Relaxed structures: YRh3Cu2

In YRh3Cu2, one Y atom in 6 was replaced by La or Hf. All runs used one cell of 36 atoms, in which the atoms and the lattice relaxed.

YRh3Cu2 (P6/mmm), relaxed in HSE06:
{"group": "P6/mmm", "cell": {"a": 5.202, "c": 4.057}, "sites": [["Cu", "2c", "1/3", "2/3", 0], ["Rh", "3g", 0, 0.5, 0.5], ["Y", "1a", 0, 0, 0]]}

La substituting for Y in YRh3Cu2 (P6/mmm), 1 in 6, relaxed in r2SCAN:
{"group": "R-3m", "cell": {"a": 9.068, "c": 24.156}, "sites": [["Cu", "18f", 0, 0.3393, 0], ["Cu", "18g", 0, 0.3351, 0.5], ["La", "3a", 0, 0, 0], ["Rh", "18h", 0.0001, 0.5001, 0.0842], ["Rh", "18h", 0.0022, 0.5011, 0.2499], ["Rh", "18h", 0.0028, 0.5014, 0.4164], ["Y", "3b", 0, 0, 0.5], ["Y", "6c", 0, 0, 0.169], ["Y", "6c", 0, 0, 0.3341]]}

La substituting for Y in YRh3Cu2 (P6/mmm), 1 in 6, relaxed in PBEsol:
{"group": "R-3m", "cell": {"a": 9.003, "c": 24.075}, "sites": [["Cu", "18f", 0, 0.339, 0], ["Cu", "18g", 0, 0.3351, 0.5], ["La", "3a", 0, 0, 0], ["Rh", "18h", 0.0001, 0.5001, 0.0842], ["Rh", "18h", 0.0019, 0.501, 0.2499], ["Rh", "18h", 0.0024, 0.5012, 0.4164], ["Y", "3b", 0, 0, 0.5], ["Y", "6c", 0, 0, 0.1687], ["Y", "6c", 0, 0, 0.334]]}

La substituting for Y in YRh3Cu2 (P6/mmm), 1 in 6, relaxed in HSE06:
{"group": "R-3m", "cell": {"a": 9.041, "c": 24.35}, "sites": [["Cu", "18f", 0, 0.3389, 0], ["Cu", "18g", 0, 0.3349, 0.5], ["La", "3a", 0, 0, 0], ["Rh", "18h", 0.0009, 0.5005, 0.0842], ["Rh", "18h", 0.0018, 0.5009, 0.2499], ["Rh", "18h", 0.0039, 0.5019, 0.4165], ["Y", "3b", 0, 0, 0.5], ["Y", "6c", 0, 0, 0.1701], ["Y", "6c", 0, 0, 0.3346]]}

Hf substituting for Y in YRh3Cu2 (P6/mmm), 1 in 6, relaxed in r2SCAN (doubtful: the cell's symmetry or starting geometry may have kept it from a lower structure):
{"group": "R-3m", "cell": {"a": 9.0, "c": 24.141}, "sites": [["Cu", "18f", 0, 0.3244, 0], ["Cu", "18g", 0, 0.3306, 0.5], ["Hf", "3a", 0, 0, 0], ["Rh", "18h", 0.0014, 0.5007, 0.5829], ["Rh", "18h", 0.0027, 0.5014, 0.0819], ["Rh", "18h", 0.0064, 0.5032, 0.7499], ["Y", "3b", 0, 0, 0.5], ["Y", "6c", 0, 0, 0.1657], ["Y", "6c", 0, 0, 0.3329]]}

Hf substituting for Y in YRh3Cu2 (P6/mmm), 1 in 6, relaxed in PBEsol (doubtful: the cell's symmetry or starting geometry may have kept it from a lower structure):
{"group": "R-3m", "cell": {"a": 8.942, "c": 24.063}, "sites": [["Cu", "18f", 0, 0.3252, 0], ["Cu", "18g", 0, 0.3309, 0.5], ["Hf", "3a", 0, 0, 0], ["Rh", "18h", 0.0008, 0.5004, 0.082], ["Rh", "18h", 0.0032, 0.5016, 0.583], ["Rh", "18h", 0.004, 0.502, 0.7499], ["Y", "3b", 0, 0, 0.5], ["Y", "6c", 0, 0, 0.1658], ["Y", "6c", 0, 0, 0.333]]}

Hf substituting for Y in YRh3Cu2 (P6/mmm), 1 in 6, relaxed in HSE06 (doubtful: it relaxed to a cell whose proportions differ from the given one's by over 8%):
{"group": "R-3m", "cell": {"a": 8.501, "c": 25.595}, "sites": [["Cu", "18f", 0, 0.3289, 0], ["Cu", "18g", 0, 0.3322, 0.5], ["Hf", "3a", 0, 0, 0], ["Rh", "18h", 0.0781, 0.5391, 0.083], ["Rh", "18h", 0.0802, 0.5401, 0.4169], ["Rh", "18h", 0.0854, 0.5427, 0.7481], ["Y", "3b", 0, 0, 0.5], ["Y", "6c", 0, 0, 0.1663], ["Y", "6c", 0, 0, 0.3332]]}
